Relaxed structures: Pt3Si

In Pt3Si, one Si atom in 8 was replaced by Ge, As or Sn. All runs used one cell of 32 atoms, in which the atoms and the lattice relaxed.

Pt3Si (Pnma), relaxed in r2SCAN:
{"group": "Pnma", "cell": {"a": 5.66, "b": 7.572, "c": 5.539}, "sites": [["Pt", "4c", 0.0037, 0.25, 0.08], ["Pt", "8d", 0.1801, 0.0485, 0.6867], ["Si", "4c", 0.0884, 0.75, 0.4972]]}

Pt3Si (Pnma), relaxed in PBEsol:
{"group": "Pnma", "cell": {"a": 5.51, "b": 7.678, "c": 5.521}, "sites": [["Pt", "4c", 0.0155, 0.75, 0.0515], ["Pt", "8d", 0.1846, 0.5345, 0.6854], ["Si", "4c", 0.0519, 0.25, 0.5171]]}

Pt3Si (Pnma), relaxed in HSE06:
{"group": "Pnma", "cell": {"a": 5.629, "b": 7.593, "c": 5.502}, "sites": [["Pt", "4c", 0.006, 0.25, 0.0811], ["Pt", "8d", 0.1809, 0.0479, 0.6868], ["Si", "4c", 0.0853, 0.75, 0.4951]]}

Ge substituting for Si in Pt3Si (Pnma), 1 in 8, relaxed in r2SCAN:
32
Lattice="-5.664 0 -5.5591 5.6539 0 -5.5488 5.6589 -7.5959 0.0052" pbc="T T T"
Pt 1.8 -3.458 -10.065
Pt -1.033 -0.372 -9.365
Pt 2.871 -5.697 -8.725
Si 5.195 -5.697 -8.343
Si 0.467 -1.903 -8.331
Pt 2.782 -1.898 -7.901
Pt 6.676 -7.243 -7.299
Pt 6.676 -4.151 -7.299
Pt 0.984 -4.145 -7.314
Pt 3.891 -7.295 -6.615
Pt 9.486 -7.254 -6.56
Pt 3.891 -4.099 -6.615
Pt -0.028 -1.896 -5.974
Pt 5.631 -1.902 -5.969
Ge 2.367 -5.697 -5.556
Si -2.353 -1.909 -5.555
Si 3.306 -1.889 -5.55
Si 8.007 -5.697 -5.521
Pt 5.68 -5.697 -5.154
Pt -0.028 -5.697 -5.137
Pt 1.8 -3.404 -4.502
Pt -3.859 -0.394 -4.507
Pt 1.805 -0.34 -4.511
Pt -1.028 -3.426 -3.811
Pt 4.627 -3.445 -3.81
Pt -1.032 -0.353 -3.815
Pt 2.873 -5.697 -3.143
Si 5.19 -5.697 -2.807
Si 0.472 -1.895 -2.777
Pt 2.787 -1.9 -2.347
Pt 6.648 -7.249 -1.755
Pt 3.832 -4.14 -1.012

Ge substituting for Si in Pt3Si (Pnma), 1 in 8, relaxed in PBEsol:
32
Lattice="-5.4952 0 -5.5147 5.5064 0 -5.5258 5.5008 -7.7305 -0.0055" pbc="T T T"
Pt 1.738 -3.627 -10.013
Pt -1.014 -0.266 -9.302
Pt 2.873 -5.798 -8.536
Si 5.269 -5.798 -8.398
Si 0.269 -1.937 -8.181
Pt 2.656 -1.933 -8.013
Pt 6.528 -7.48 -7.267
Pt 1.01 -4.121 -7.261
Pt 6.528 -4.115 -7.267
Pt 3.802 -7.539 -6.578
Pt 3.802 -4.056 -6.578
Pt 9.267 -7.5 -6.543
Pt -0.08 -1.934 -5.79
Pt 5.421 -1.931 -5.795
Si -2.488 -1.939 -5.607
Si 3.013 -1.927 -5.612
Ge 2.523 -5.798 -5.435
Si 8.012 -5.798 -5.417
Pt 0.049 -5.798 -5.25
Pt 5.601 -5.798 -5.281
Pt 1.723 -3.585 -4.488
Pt -3.778 -0.281 -4.482
Pt 1.732 -0.239 -4.493
Pt -1.02 -3.6 -3.782
Pt 4.479 -3.611 -3.791
Pt -1.022 -0.254 -3.785
Pt 2.863 -5.798 -2.975
Si 5.256 -5.798 -2.899
Si 0.263 -1.929 -2.66
Pt 2.651 -1.932 -2.493
Pt 6.505 -7.474 -1.746
Pt 3.761 -4.096 -1.017

Ge substituting for Si in Pt3Si (Pnma), 1 in 8, relaxed in HSE06:
32
Lattice="-5.6276 0 -5.5226 5.622 0 -5.5167 5.6248 -7.6144 0.0029" pbc="T T T"
Pt 1.782 -3.47 -10.002
Pt -1.034 -0.376 -9.31
Pt 2.873 -5.711 -8.689
Si 5.186 -5.711 -8.268
Si 0.445 -1.912 -8.289
Pt 2.753 -1.902 -7.848
Pt 6.651 -7.268 -7.252
Pt 0.995 -4.157 -7.261
Pt 6.651 -4.154 -7.252
Pt 3.879 -7.316 -6.581
Pt 3.879 -4.106 -6.581
Pt 9.445 -7.28 -6.53
Pt -0.037 -1.902 -5.944
Pt 5.588 -1.905 -5.941
Ge 2.367 -5.711 -5.539
Si 7.987 -5.711 -5.511
Si -2.359 -1.913 -5.507
Si 3.266 -1.895 -5.505
Pt -0.024 -5.711 -5.083
Pt 5.663 -5.711 -5.118
Pt 1.782 -3.426 -4.476
Pt -3.843 -0.381 -4.479
Pt 1.785 -0.337 -4.482
Pt 4.591 -3.46 -3.79
Pt -1.031 -3.432 -3.791
Pt -1.033 -0.347 -3.793
Pt 2.87 -5.711 -3.131
Si 5.181 -5.711 -2.781
Si 0.448 -1.896 -2.769
Pt 2.755 -1.905 -2.328
Pt 6.623 -7.264 -1.738
Pt 3.823 -4.142 -1.014

As substituting for Si in Pt3Si (Pnma), 1 in 8, relaxed in r2SCAN:
32
Lattice="-5.7109 0 -5.5935 5.6571 0 -5.5405 5.684 -7.5798 0.0265" pbc="T T T"
Pt 1.773 -3.443 -10.078
Pt -1.073 -0.396 -9.385
Pt 2.861 -5.685 -8.795
Si 0.47 -1.904 -8.374
Si 5.162 -5.685 -8.312
Pt 2.774 -1.909 -7.855
Pt 0.954 -4.157 -7.352
Pt 6.673 -7.207 -7.287
Pt 6.673 -4.162 -7.287
Pt 3.872 -7.234 -6.605
Pt 9.497 -7.217 -6.563
Pt 3.872 -4.135 -6.605
Pt -0.031 -1.891 -6.024
Pt 5.653 -1.899 -5.997
Si -2.34 -1.918 -5.553
As 2.284 -5.685 -5.549
Si 7.989 -5.685 -5.541
Si 3.344 -1.872 -5.526
Pt -0.088 -5.685 -5.121
Pt 5.677 -5.685 -5.11
Pt 1.796 -3.341 -4.48
Pt -3.888 -0.449 -4.507
Pt 1.8 -0.347 -4.511
Pt -1.046 -3.393 -3.818
Pt 4.627 -3.412 -3.805
Pt -1.057 -0.377 -3.832
Pt 2.873 -5.685 -3.191
Si 5.176 -5.685 -2.78
Si 0.497 -1.886 -2.807
Pt 2.801 -1.881 -2.288
Pt 6.665 -7.213 -1.759
Pt 3.84 -4.153 -1.022

As substituting for Si in Pt3Si (Pnma), 1 in 8, relaxed in PBEsol:
32
Lattice="-5.5093 0 -5.5375 5.4924 0 -5.5206 5.5008 -7.7471 0.0084" pbc="T T T"
Pt 1.713 -3.638 -10.032
Pt -1.038 -0.245 -9.317
Pt 2.838 -5.81 -8.551
Si 5.241 -5.81 -8.415
Si 0.241 -1.92 -8.194
Pt 2.639 -1.944 -8.021
Pt 6.502 -7.491 -7.273
Pt 0.98 -4.091 -7.288
Pt 6.502 -4.13 -7.273
Pt 3.757 -7.527 -6.558
Pt 3.757 -4.094 -6.558
Pt 9.256 -7.517 -6.521
Pt 5.387 -1.952 -5.786
Pt -0.114 -1.922 -5.795
Si -2.51 -1.952 -5.641
Si 2.991 -1.922 -5.632
Si 8.008 -5.81 -5.41
Pt 0.075 -5.81 -5.301
As 2.513 -5.81 -5.343
Pt 5.606 -5.81 -5.279
Pt 1.705 -3.556 -4.493
Pt -3.796 -0.317 -4.502
Pt 1.722 -0.236 -4.503
Pt -1.03 -3.629 -3.788
Pt 4.472 -3.611 -3.776
Pt -1.029 -0.262 -3.784
Pt 2.899 -5.81 -2.95
Si 5.304 -5.81 -2.901
Si 0.249 -1.954 -2.665
Pt 2.648 -1.929 -2.492
Pt 6.49 -7.529 -1.751
Pt 3.764 -4.103 -1

As substituting for Si in Pt3Si (Pnma), 1 in 8, relaxed in HSE06:
32
Lattice="-5.6783 0 -5.5359 5.6432 0 -5.5021 5.6608 -7.6044 0.0169" pbc="T T T"
Pt 1.776 -3.454 -9.997
Pt -1.056 -0.394 -9.3
Pt 2.874 -5.703 -8.732
Si 0.471 -1.913 -8.316
Si 5.163 -5.703 -8.225
Pt 2.767 -1.911 -7.793
Pt 0.972 -4.171 -7.28
Pt 6.661 -7.239 -7.238
Pt 6.661 -4.167 -7.238
Pt 3.863 -7.259 -6.546
Pt 9.476 -7.242 -6.517
Pt 3.863 -4.147 -6.546
Pt -0.039 -1.895 -5.979
Pt 5.622 -1.907 -5.962
As 2.295 -5.703 -5.526
Si 7.981 -5.703 -5.523
Si -2.338 -1.928 -5.489
Si 3.323 -1.874 -5.472
Pt -0.059 -5.703 -5.057
Pt 5.68 -5.703 -5.07
Pt 1.794 -3.368 -4.464
Pt -3.867 -0.434 -4.48
Pt 1.793 -0.349 -4.478
Pt -1.038 -3.408 -3.781
Pt 4.617 -3.433 -3.775
Pt -1.044 -0.369 -3.792
Pt 2.872 -5.703 -3.179
Si 0.489 -1.89 -2.797
Si 5.169 -5.703 -2.748
Pt 2.784 -1.891 -2.274
Pt 6.651 -7.236 -1.745
Pt 3.833 -4.164 -1.014

Sn substituting for Si in Pt3Si (Pnma), 1 in 8, relaxed in r2SCAN:
32
Lattice="-5.6639 0 -5.5832 5.6516 0 -5.5699 5.6578 -7.671 0.0066" pbc="T T T"
Pt 1.769 -3.528 -10.081
Pt -1.066 -0.422 -9.416
Pt 2.937 -5.753 -8.699
Si 0.414 -1.952 -8.356
Si 5.282 -5.753 -8.343
Pt 2.738 -1.932 -7.936
Pt 0.918 -4.197 -7.359
Pt 6.722 -7.366 -7.34
Pt 6.722 -4.141 -7.34
Pt 4.003 -7.471 -6.715
Pt 4.003 -4.036 -6.715
Pt 9.47 -7.401 -6.554
Pt -0.024 -1.921 -5.985
Pt 5.633 -1.914 -5.979
Sn 2.418 -5.753 -5.59
Si -2.392 -1.928 -5.574
Si 3.266 -1.907 -5.568
Si 8.108 -5.753 -5.476
Pt 5.734 -5.753 -5.28
Pt -0.161 -5.753 -5.122
Pt 1.761 -3.398 -4.492
Pt -3.896 -0.437 -4.499
Pt 1.775 -0.307 -4.504
Pt 4.582 -3.51 -3.853
Pt -1.076 -0.326 -3.86
Pt -1.06 -3.414 -3.839
Pt 2.926 -5.753 -3.012
Si 5.253 -5.753 -2.958
Si 0.42 -1.884 -2.779
Pt 2.745 -1.904 -2.36
Pt 6.582 -7.309 -1.776
Pt 3.819 -4.105 -0.984

Sn substituting for Si in Pt3Si (Pnma), 1 in 8, relaxed in PBEsol:
32
Lattice="-5.4852 0 -5.4999 5.5262 0 -5.5405 5.5057 -7.8091 -0.0203" pbc="T T T"
Pt 1.753 -3.701 -10.006
Pt -1.011 -0.301 -9.316
Pt 2.95 -5.857 -8.518
Si 5.345 -5.857 -8.394
Si 0.266 -1.97 -8.18
Pt 2.647 -1.954 -8.029
Pt 6.572 -7.57 -7.281
Pt 1.018 -4.179 -7.258
Pt 6.572 -4.143 -7.281
Pt 3.889 -7.738 -6.659
Pt 3.889 -3.976 -6.659
Pt 9.294 -7.638 -6.562
Pt -0.039 -1.958 -5.788
Pt 5.467 -1.947 -5.808
Si -2.494 -1.962 -5.569
Si 3.012 -1.943 -5.589
Sn 2.591 -5.857 -5.494
Si 8.086 -5.857 -5.446
Pt 5.623 -5.857 -5.331
Pt -0.052 -5.857 -5.221
Pt 1.701 -3.594 -4.467
Pt 1.733 -0.203 -4.486
Pt -3.804 -0.31 -4.447
Pt 4.472 -3.656 -3.815
Pt -1.032 -3.604 -3.796
Pt -1.033 -0.248 -3.795
Si 5.288 -5.857 -2.954
Pt 2.901 -5.857 -2.874
Si 0.246 -1.935 -2.66
Pt 2.626 -1.95 -2.508
Pt 6.503 -7.534 -1.758
Pt 3.768 -4.076 -1.021

Sn substituting for Si in Pt3Si (Pnma), 1 in 8, relaxed in HSE06:
32
Lattice="-5.5778 0 -5.5507 5.5893 0 -5.5615 5.5836 -7.7218 -0.0054" pbc="T T T"
Pt 1.769 -3.592 -10.067
Pt -1.029 -0.384 -9.367
Pt 2.957 -5.791 -8.634
Si 5.304 -5.791 -8.38
Si 0.353 -1.96 -8.278
Pt 2.685 -1.932 -7.977
Pt 6.629 -7.436 -7.332
Pt 0.961 -4.2 -7.324
Pt 6.629 -4.146 -7.332
Pt 3.931 -7.584 -6.681
Pt 3.931 -3.999 -6.681
Pt 9.369 -7.477 -6.553
Pt -0.037 -1.939 -5.913
Pt 5.547 -1.922 -5.918
Sn 2.482 -5.791 -5.555
Si -2.422 -1.951 -5.585
Si 3.161 -1.91 -5.59
Si 8.072 -5.791 -5.459
Pt 5.675 -5.791 -5.298
Pt -0.106 -5.791 -5.153
Pt 1.751 -3.467 -4.504
Pt -3.833 -0.394 -4.499
Pt 1.763 -0.269 -4.51
Pt 4.543 -3.562 -3.825
Pt -1.035 -3.477 -3.811
Pt -1.041 -0.299 -3.819
Pt 2.912 -5.791 -2.971
Si 5.254 -5.791 -2.959
Si 0.347 -1.901 -2.721
Pt 2.679 -1.929 -2.421
Pt 6.539 -7.383 -1.774
Pt 3.78 -4.106 -0.992
